Relaxed structures: AlB3P3As

In AlB3P3As, every B atom was replaced by Ga or In. Each began in the structure of AlB3P3As, and the atoms and the lattice relaxed within its symmetry.

AlB3P3As (Pm), relaxed in SG4 (VASP):
{"group": "Pm", "cell": {"a": 5.644, "b": 3.353, "c": 5.918, "beta": 90.27}, "sites": [["Al", "1b", 0.4879, 0.5, 0.3257], ["As", "1b", 0.6385, 0.5, 0.6926], ["B", "1a", 0.4965, 0, 0.8411], ["B", "1a", 0.995, 0, 0.1592], ["B", "1b", 0.0131, 0.5, 0.6775], ["P", "1a", 0.1377, 0, 0.8378], ["P", "1a", 0.6482, 0, 0.1303], ["P", "1b", 0.083, 0.5, 0.3359]]}

AlB3P3As (Pm), relaxed in LDA (Quantum ESPRESSO):
{"group": "Pm", "cell": {"a": 5.626, "b": 3.346, "c": 5.897, "beta": 90.29}, "sites": [["Al", "1b", 0.4885, 0.5, 0.326], ["As", "1b", 0.6382, 0.5, 0.6922], ["B", "1a", 0.4969, 0, 0.8415], ["B", "1a", 0.9946, 0, 0.1592], ["B", "1b", 0.0127, 0.5, 0.6769], ["P", "1a", 0.1373, 0, 0.8375], ["P", "1a", 0.6474, 0, 0.1313], ["P", "1b", 0.0843, 0.5, 0.3354]]}

AlGa3P3As (Pm), relaxed in r2SCAN (VASP):
{"group": "Pm", "cell": {"a": 6.402, "b": 3.885, "c": 6.726, "beta": 90.05}, "sites": [["Al", "1b", 0.4963, 0.5, 0.6742], ["As", "1b", 0.6266, 0.5, 0.3344], ["Ga", "1a", 0.496, 0, 0.1591], ["Ga", "1a", 0.9966, 0, 0.8334], ["Ga", "1b", 0.0088, 0.5, 0.3331], ["P", "1a", 0.1261, 0, 0.1644], ["P", "1a", 0.6249, 0, 0.8322], ["P", "1b", 0.1248, 0.5, 0.6692]]}

AlGa3P3As (Pm), relaxed in PBEsol (VASP):
{"group": "Pm", "cell": {"a": 6.389, "b": 3.879, "c": 6.714, "beta": 90.05}, "sites": [["Al", "1b", 0.4958, 0.5, 0.6744], ["As", "1b", 0.627, 0.5, 0.3339], ["Ga", "1a", 0.4959, 0, 0.1588], ["Ga", "1a", 0.9965, 0, 0.8336], ["Ga", "1b", 0.0098, 0.5, 0.3331], ["P", "1a", 0.1262, 0, 0.1643], ["P", "1a", 0.6252, 0, 0.8325], ["P", "1b", 0.1236, 0.5, 0.6694]]}

AlGa3P3As (Pm), relaxed in LDA (Quantum ESPRESSO):
{"group": "Pm", "cell": {"a": 6.339, "b": 3.847, "c": 6.657, "beta": 90.05}, "sites": [["Al", "1b", 0.4958, 0.5, 0.6743], ["As", "1b", 0.6271, 0.5, 0.3338], ["Ga", "1a", 0.4959, 0, 0.1589], ["Ga", "1a", 0.9964, 0, 0.8336], ["Ga", "1b", 0.0096, 0.5, 0.333], ["P", "1a", 0.1263, 0, 0.1643], ["P", "1a", 0.6254, 0, 0.8326], ["P", "1b", 0.1235, 0.5, 0.6694]]}

AlIn3P3As (Pm), relaxed in r2SCAN (VASP):
{"group": "Pm", "cell": {"a": 6.767, "b": 4.113, "c": 7.156, "beta": 90.21}, "sites": [["Al", "1b", 0.4965, 0.5, 0.6736], ["As", "1b", 0.6214, 0.5, 0.3514], ["In", "1a", 0.4976, 0, 0.1588], ["In", "1a", 0.9954, 0, 0.8278], ["In", "1b", 0.0092, 0.5, 0.3385], ["P", "1a", 0.1213, 0, 0.1624], ["P", "1a", 0.6141, 0, 0.8166], ["P", "1b", 0.1444, 0.5, 0.671]]}

AlIn3P3As (Pm), relaxed in PBEsol (VASP):
{"group": "Pm", "cell": {"a": 6.743, "b": 4.104, "c": 7.129, "beta": 90.22}, "sites": [["Al", "1b", 0.4965, 0.5, 0.6742], ["As", "1b", 0.6218, 0.5, 0.3507], ["In", "1a", 0.4978, 0, 0.1583], ["In", "1a", 0.9949, 0, 0.8279], ["In", "1b", 0.0099, 0.5, 0.3384], ["P", "1a", 0.1216, 0, 0.1623], ["P", "1a", 0.6144, 0, 0.8167], ["P", "1b", 0.1432, 0.5, 0.6715]]}

AlIn3P3As (Pm), relaxed in SG4 (VASP):
{"group": "Pm", "cell": {"a": 6.725, "b": 4.096, "c": 7.117, "beta": 90.25}, "sites": [["Al", "1b", 0.4965, 0.5, 0.6744], ["As", "1b", 0.6218, 0.5, 0.3513], ["In", "1a", 0.4978, 0, 0.158], ["In", "1a", 0.9946, 0, 0.8275], ["In", "1b", 0.0106, 0.5, 0.3386], ["P", "1a", 0.1213, 0, 0.162], ["P", "1a", 0.6139, 0, 0.8163], ["P", "1b", 0.1436, 0.5, 0.6719]]}

AlIn3P3As (Pm), relaxed in LDA (Quantum ESPRESSO):
{"group": "Pm", "cell": {"a": 6.685, "b": 4.067, "c": 7.062, "beta": 90.21}, "sites": [["Al", "1b", 0.4965, 0.5, 0.6741], ["As", "1b", 0.6219, 0.5, 0.3503], ["In", "1a", 0.4978, 0, 0.1581], ["In", "1a", 0.9948, 0, 0.8281], ["In", "1b", 0.0097, 0.5, 0.3384], ["P", "1a", 0.1218, 0, 0.1624], ["P", "1a", 0.6147, 0, 0.8169], ["P", "1b", 0.1429, 0.5, 0.6716]]}
